Orthorhombic CaZn2S2Te from first principles

This crystal was modelled from MgZn2S2Te (Imm2; itself made from ZnS by substitution) by replacing Mg by Ca.

We optimised the atoms and lattice with plane-wave PBE in VASP, keeping the symmetry. We then ran the hybrid HSE06@PBE (GPAW) and r2SCAN+D3(BJ) (GPAW) on the result. For comparison we relaxed it with the machine-learned potential MACE-MPA-0.

Computing times, on virtual CPUs of a shared server
Method | k-points | One run
PBE (VASP) | 6×6×6 | not given
r2SCAN+D3(BJ) (GPAW) | 6×6×6 | 17 min on 4 CPUs
HSE06@PBE (GPAW) | 4×4×4 | 19 min on 2 CPUs
MACE-MPA-0 | n/a | under 1 s on 1 CPU
One run is the wall time to compute the 6-atom cell from scratch, at fixed geometry with those k-points, plus any analysis of its bands, orbitals and charges, which differs between methods.

A machine-learned potential finds that this structure, once disturbed, distorts and gains at least 56 meV per atom. Spin-orbit coupling is left out of the properties listed below, though the crystal holds Te. The formation energy's elemental references include the S8 molecule. In r2SCAN+D3(BJ), the valence edge lies off the points of symmetry and was only roughly located, which at times puts the hole mass 10% or more off.

The crystal is orthorhombic (Imm2). Its primitive cell in POSCAR format:
CaZn2S2Te
1.0
0 -4.2468 0
-4.1059 0 0
2.053 -2.1234 -9.1627
Ca S Zn Te
1 2 2 1
Direct
0.9833 0.0167 0.0334
0.7588 0.7412 0.4824
0.3925 0.1075 0.215
0.3234 0.6766 0.3532
0.6888 0.3112 0.6223
0.1032 0.3968 0.7937

Ca has 2 S at 2.70 and 2 Te at 3.01 Å.

Property | Method and value
Band gap (eV) | PBE gives 0.64, HSE06@PBE gives 1.35, r2SCAN+D3(BJ) gives 1.03
Formation energy (eV/atom) | PBE gives −0.924, MACE-MPA-0 gives −0.942
Volume per atom (Å³) | PBE gives 26.63, MACE-MPA-0 gives 26.81
Harmonic-mean electron mass (m_e) | PBE gives 0.201, r2SCAN+D3(BJ) gives 0.229
Harmonic-mean hole mass (m_e) | PBE gives 0.86, r2SCAN+D3(BJ) gives 0.85
Highest TO phonon at Γ (cm⁻¹) | PBE gives 298, MACE-MPA-0 gives 280

In PBE the gap is indirect; the valence edge is mainly Te p; the conduction edge is mainly Zn s and S s.

At 0 K, PBE finds it unstable against strain.